Relaxed structures from a DFT study of Ta on Y's site in Y3Al5O12 (Ia-3d)

They can include metastable forms and reference structures, such as a clean host or a free molecule. Learned potentials proposed many of the starting structures, and made any amorphous part.

A periodic cell (Al20O48TaY11, net moment 2 μB), relaxed in DD-RSH-CAM:
80
Lattice="6.0052 6.0052 -6.0052 6.0052 6.0052 6.0052 6.0052 -6.0052 -6.0052" pbc="T T T"
O 11.694 0.621 -10.182
Al 10.534 -0.001 -9.011
O 13.246 2.358 -8.633
O 9.384 1.203 -8.421
Al 12.024 2.974 -7.51
O 8.425 3.367 -7.206
O 7.796 -0.358 -6.597
O 6.602 -4.217 -6.375
O 11.416 1.78 -6.371
O 12.596 4.199 -6.373
Al 9.003 -1.503 -6.011
Y 9.01 1.501 -6.008
Al 8.997 4.503 -5.981
Y 15.015 4.503 -6.008
Al 6.01 6.005 -5.992
O 6.591 1.805 -5.643
O 10.223 -0.37 -5.436
O 7.775 5.626 -5.363
O 13.801 6.362 -5.419
O 8.415 -2.636 -4.794
O 14.43 2.637 -4.811
O 9.605 3.364 -4.786
Y 6.025 -3.023 -4.503
Al 6.019 3.03 -4.506
Y 12.012 3.001 -4.507
O 6.366 -0.58 -4.217
O 12.377 0.585 -4.218
O 11.638 5.414 -4.21
O 8.645 1.212 -3.592
O 15.389 4.801 -3.596
O 9.327 7.175 -3.627
O 4.817 2.427 -3.367
O 7.241 3.647 -3.383
O 13.225 8.418 -3.363
Al 3.013 -3.003 -3.004
Y 4.504 -0.001 -3.006
Al 7.505 -0.001 -3.006
Y 10.51 -0.001 -3.006
Al 3.013 3.002 -3.007
Al 9.006 3.018 -3.005
Ta 7.508 6.004 -3.005
Al 10.487 6.004 -3.006
Y 13.513 6.004 -3.005
Al 9.006 8.991 -3.006
O 4.817 -2.428 -2.644
O 10.798 2.43 -2.637
O 13.225 3.591 -2.648
O 8.645 -1.213 -2.419
O 2.645 1.211 -2.426
O 9.327 4.834 -2.384
O 6.366 0.579 -1.794
O 5.689 5.382 -1.835
O 11.638 6.595 -1.801
Y 6.024 3.021 -1.509
Al 12.018 3.005 -1.503
Y 12.012 9.008 -1.504
O 8.414 2.634 -1.217
O 3.588 3.363 -1.21
O 9.605 8.644 -1.225
O 4.194 -0.363 -0.578
O 10.224 0.368 -0.575
O 7.775 6.383 -0.649
O 11.427 4.208 -0.364
Al 5.998 -0.002 -0.003
Y 2.986 1.496 0.016
Al 9.003 1.502 0
Y 8.992 4.508 -0.022
Al 6.01 6.003 -0.019
Al 12.003 6.006 -0.003
Al 8.997 7.506 -0.031
O 5.422 1.795 0.358
O 6.602 4.216 0.364
O 11.416 10.229 0.36
O 10.199 6.366 0.572
O 9.594 2.641 1.203
Al 6.013 2.999 1.497
O 8.65 4.793 2.42
O 4.793 3.573 2.631
Al 7.511 6.005 3
O 6.372 5.419 4.212

A periodic cell (Al20O48TaY11, charge -1, net moment 1 μB), relaxed in DD-RSH-CAM:
80
Lattice="6.0052 6.0052 -6.0052 6.0052 6.0052 6.0052 6.0052 -6.0052 -6.0052" pbc="T T T"
O 11.695 0.601 -10.171
Al 10.528 0.019 -9.011
O 13.24 2.42 -8.604
O 9.376 1.221 -8.428
Al 12.02 2.996 -7.492
O 8.429 3.357 -7.205
O 7.806 -0.352 -6.593
O 6.609 -4.219 -6.365
O 11.398 1.8 -6.354
O 12.607 4.209 -6.352
Al 9.004 -1.501 -5.994
Al 12.001 0.019 -5.991
Y 9.011 1.503 -6.007
Al 9.014 4.5 -5.995
Y 15.023 4.513 -6
Al 6.035 6 -5.968
O 6.589 1.797 -5.646
O 10.214 -0.361 -5.397
O 7.793 5.615 -5.433
O 13.818 6.371 -5.411
O 8.416 -2.635 -4.778
O 14.446 2.654 -4.788
O 9.63 3.364 -4.793
Y 6.021 -3.041 -4.484
Al 6.021 3.019 -4.511
Y 12.021 3.015 -4.495
O 6.374 -0.572 -4.213
O 12.378 0.612 -4.199
O 11.658 5.434 -4.214
O 8.655 1.209 -3.605
O 15.389 4.811 -3.586
O 9.339 7.178 -3.597
O 4.828 2.446 -3.358
O 7.272 3.626 -3.434
O 13.22 8.423 -3.359
Y 4.51 0.014 -3.006
Al 7.515 0 -3.001
Y 10.516 -0.002 -2.99
Al 3.029 3.013 -2.982
Al 9.03 3.003 -3.012
Al 10.505 6.017 -3.013
Y 13.52 6.013 -3
Al 8.995 8.977 -2.988
Ta 7.513 5.84 -2.811
O 4.81 -2.42 -2.632
O 10.817 2.409 -2.632
O 13.227 3.601 -2.64
O 8.659 -1.201 -2.403
O 2.648 1.221 -2.421
O 9.423 4.787 -2.4
O 6.38 0.561 -1.792
O 5.602 5.418 -1.769
O 11.649 6.598 -1.799
Al 12.028 3.003 -1.492
Y 6.112 3.139 -1.512
Y 12.016 9.012 -1.5
O 8.434 2.589 -1.238
O 3.567 3.371 -1.195
O 9.615 8.653 -1.205
O 4.218 -0.363 -0.576
O 10.239 0.366 -0.56
O 7.755 6.449 -0.608
O 11.46 4.208 -0.357
Y 8.916 4.526 -0.123
Al 6.014 0.022 -0.009
Y 3.002 1.488 0.045
Al 9.024 1.505 0.008
Al 11.999 5.994 0
Al 9.008 7.524 -0.004
O 5.44 1.81 0.357
O 6.591 4.252 0.425
O 11.417 10.222 0.364
O 10.201 6.371 0.568
O 9.589 2.655 1.202
Al 6.003 3.003 1.508
O 8.649 4.804 2.45
O 4.786 3.57 2.647
Al 9.015 3.02 2.99
Al 7.513 6.012 3.013
O 6.366 5.413 4.21

A periodic cell (Al20O48TaY11, charge -2), relaxed in DD-RSH-CAM:
80
Lattice="6.0052 6.0052 -6.0052 6.0052 6.0052 6.0052 6.0052 -6.0052 -6.0052" pbc="T T T"
O 11.589 0.673 -10.29
Al 10.579 0.036 -9.034
O 13.247 2.335 -8.548
O 9.391 1.216 -8.438
Al 12.009 2.983 -7.481
O 8.43 3.346 -7.23
O 7.799 -0.359 -6.592
O 6.612 -4.208 -6.401
O 11.335 1.821 -6.337
O 12.606 4.196 -6.346
Al 8.979 -1.516 -5.986
Y 9.004 1.499 -6.032
Al 9.015 4.495 -6.024
Y 15.032 4.506 -5.985
Al 6.036 6.009 -5.976
Al 11.943 0.017 -5.922
O 6.601 1.815 -5.636
O 7.802 5.633 -5.545
O 10.182 -0.374 -5.389
O 13.825 6.366 -5.404
O 8.39 -2.655 -4.771
O 14.483 2.655 -4.802
O 9.616 3.334 -4.838
Y 5.992 -3.068 -4.505
Al 6.035 3.037 -4.492
Y 12.009 3.012 -4.498
O 6.371 -0.573 -4.222
O 11.662 5.454 -4.2
O 12.319 0.621 -4.141
O 8.641 1.192 -3.61
O 15.419 4.812 -3.574
O 9.35 7.177 -3.636
O 7.278 3.634 -3.406
O 13.219 8.413 -3.365
O 4.844 2.453 -3.336
Y 4.509 0.023 -3.023
Al 7.502 -0.011 -3.004
Y 10.494 -0.005 -2.955
Al 3.041 3.014 -2.996
Al 9.021 2.966 -3.043
Al 10.491 6.02 -2.962
Y 13.531 6.012 -3.007
Al 8.999 8.965 -2.989
O 13.225 3.607 -2.661
O 4.827 -2.428 -2.643
O 10.824 2.371 -2.641
O 9.513 4.64 -2.528
Ta 7.733 5.926 -2.5
O 8.629 -1.226 -2.419
O 2.646 1.226 -2.433
O 6.378 0.545 -1.791
O 5.68 5.499 -1.762
O 11.676 6.609 -1.786
Al 12.023 3.012 -1.512
Y 6.144 3.155 -1.495
Y 12.02 9.019 -1.497
O 8.422 2.573 -1.245
O 3.561 3.379 -1.193
O 9.637 8.696 -1.211
O 4.234 -0.375 -0.584
O 10.217 0.36 -0.61
O 11.463 4.214 -0.372
O 7.606 6.517 -0.384
Y 8.935 4.597 -0.209
Al 9.017 7.501 -0.068
Al 6.012 0.017 -0.003
Y 3.006 1.475 0.027
Al 9.025 1.511 0.006
Al 12.002 6.004 0.005
O 5.442 1.801 0.346
O 6.55 4.25 0.446
O 11.422 10.229 0.374
O 10.227 6.395 0.595
O 9.585 2.669 1.191
Al 5.995 2.987 1.509
O 8.65 4.81 2.475
O 4.779 3.555 2.641
Al 9.014 3.021 2.969
Al 7.502 6.011 3.018
O 6.349 5.392 4.202
